Relaxed structures: Li2ZrF6

Films of Li2ZrF6 were cut with (10-10), (11-20) or (10-11) faces. Each has the bulk's composition, and bare surfaces. The in-plane lattice was held at the bulk's, and all atoms relaxed.

Li2ZrF6 (P-31m), relaxed in r2SCAN+rVV10:
{"group": "P-31m", "cell": {"a": 4.919, "c": 4.623}, "sites": [["F", "6k", 0, 0.3323, 0.7427], ["Li", "2d", "1/3", "2/3", 0.5], ["Zr", "1a", 0, 0, 0]]}

The (10-10) surface of Li2ZrF6 (P-31m), 12.9 Å film, relaxed in HSE06:
27
Lattice="4.9904 0 0 0 4.6599 0 0 0 24.4963" pbc="T T F"
F 0.986 1.07 6.519
F 4.004 3.59 6.519
Li 2.495 2.33 6.698
Zr 0 0 7.889
F 3.401 1.25 7.922
F 1.59 3.41 7.922
F 0.812 1.178 9.332
F 4.178 3.482 9.332
Li 2.495 2.33 9.418
F 3.308 1.194 10.837
Li 0 2.33 10.791
F 1.683 3.466 10.837
Zr 2.495 0 12.248
F 0.866 1.19 12.248
F 4.124 3.47 12.248
F 3.308 1.194 13.659
Li 0 2.33 13.706
F 1.683 3.466 13.659
Li 2.495 2.33 15.079
F 0.812 1.178 15.165
F 4.178 3.482 15.165
Zr 0 0 16.607
F 3.401 1.25 16.575
F 1.59 3.41 16.575
Li 2.495 2.33 17.798
F 0.986 1.07 17.977
F 4.004 3.59 17.977

The (10-10) surface of Li2ZrF6 (P-31m), 12.9 Å film, relaxed in r2SCAN:
27
Lattice="4.9511 0 0 0 4.6413 0 0 0 24.4963" pbc="T T F"
F 0.972 1.081 6.545
F 3.979 3.561 6.545
Li 2.476 2.321 6.706
Zr 0 0 7.928
F 3.352 1.245 7.955
F 1.599 3.397 7.955
F 0.816 1.181 9.37
Li 2.476 2.321 9.428
F 4.135 3.46 9.37
F 3.292 1.194 10.832
Li 0 2.321 10.807
F 1.659 3.447 10.832
Zr 2.476 0 12.248
F 0.841 1.192 12.248
F 4.11 3.449 12.248
F 3.292 1.194 13.664
Li 0 2.321 13.69
F 1.659 3.447 13.664
F 0.816 1.181 15.126
Li 2.476 2.321 15.068
F 4.135 3.46 15.126
F 3.352 1.245 16.541
F 1.599 3.397 16.541
Zr 0 0 16.569
Li 2.476 2.321 17.79
F 0.972 1.081 17.952
F 3.979 3.561 17.952

The (10-10) surface of Li2ZrF6 (P-31m), 12.9 Å film, relaxed in r2SCAN+rVV10:
27
Lattice="4.9184 0 0 0 4.6231 0 0 0 24.4963" pbc="T T F"
F 0.961 1.084 6.567
F 3.958 3.539 6.567
Li 2.459 2.312 6.721
Zr 0 0 7.954
F 3.318 1.238 7.98
F 1.6 3.385 7.98
F 0.815 1.179 9.395
Li 2.459 2.312 9.441
F 4.103 3.444 9.395
F 3.275 1.191 10.833
Li 0 2.312 10.817
F 1.643 3.432 10.833
Zr 2.459 0 12.248
F 0.826 1.19 12.248
F 4.092 3.433 12.248
F 3.275 1.191 13.663
Li 0 2.312 13.68
F 1.643 3.432 13.663
F 0.815 1.179 15.102
Li 2.459 2.312 15.056
F 4.103 3.444 15.102
Zr 0 0 16.542
F 3.318 1.238 16.516
F 1.6 3.385 16.516
Li 2.459 2.312 17.776
F 0.961 1.084 17.929
F 3.958 3.539 17.929

The (11-20) surface of Li2ZrF6 (P-31m), 10.0 Å film, relaxed in HSE06:
36
Lattice="4.6599 0 0 0 8.6436 0 0 0 22.179" pbc="T T F"
F 3.765 0.81 6.645
F 3.765 3.512 6.645
F 3.976 6.483 7.5
Li 2.757 5.007 7.56
Li 2.757 7.958 7.56
Zr 4.551 2.161 7.822
F 1.363 0.833 8.045
F 1.363 3.489 8.045
F 1.638 6.483 8.226
F 3.661 4.726 9.207
F 3.661 8.24 9.207
F 3.329 2.161 9.319
Zr 0.042 6.483 9.49
Li 2.282 0.749 10.12
Li 2.282 3.573 10.12
F 1.265 5.132 10.458
F 1.265 7.833 10.458
F 1.028 2.161 10.875
F 3.632 6.483 11.304
F 3.395 0.811 11.721
F 3.395 3.511 11.721
Li 2.378 5.071 12.059
Li 2.378 7.894 12.059
Zr 4.618 2.161 12.689
F 1.331 6.483 12.86
F 0.999 0.404 12.972
F 0.999 3.918 12.972
F 3.022 2.161 13.953
F 3.297 5.155 14.134
F 3.297 7.811 14.134
Zr 0.109 6.483 14.357
Li 1.903 0.685 14.619
Li 1.903 3.637 14.619
F 0.684 2.161 14.679
F 0.895 5.131 15.534
F 0.895 7.834 15.534

The (10-11) surface of Li2ZrF6 (P-31m), 12.6 Å film, relaxed in r2SCAN+rVV10:
36
Lattice="6.75 0.0108 0 -1.7992 4.5775 0 0 0 25.1004" pbc="T T F"
F 2.177 4.315 6.01
F 1.899 1.615 7.063
Li 0.831 0.187 7.533
F 4.331 3.408 7.561
Zr 2.281 3.461 7.715
F 0.239 3.486 8.013
Li 5.574 2.221 8.528
F 4.266 0.741 8.609
F 0.174 0.925 9.159
F 2.469 2.733 9.654
F 5.153 2.912 10.219
Li 3.733 1.462 10.386
F 2.379 0.071 10.732
Zr 0.382 0.166 11.043
F 5.129 0.278 11.232
Li 1.972 3.411 11.424
F 0.632 2.01 11.805
F 3.354 2.202 12.234
F -1.16 3.945 12.867
F 1.562 4.137 13.296
Li 0.222 2.736 13.677
F 5.614 1.303 13.869
Zr 3.611 1.404 14.057
F 1.614 1.499 14.368
Li 0.26 0.108 14.715
F 3.791 3.246 14.881
F -0.275 3.414 15.446
F 3.82 0.645 15.941
F -0.273 0.828 16.492
Li 3.37 3.937 16.572
F 1.955 2.661 17.088
Zr -0.087 2.686 17.385
F 4.613 2.75 17.54
Li 3.162 1.382 17.568
F 0.295 4.533 18.037
F 0.017 1.832 19.091
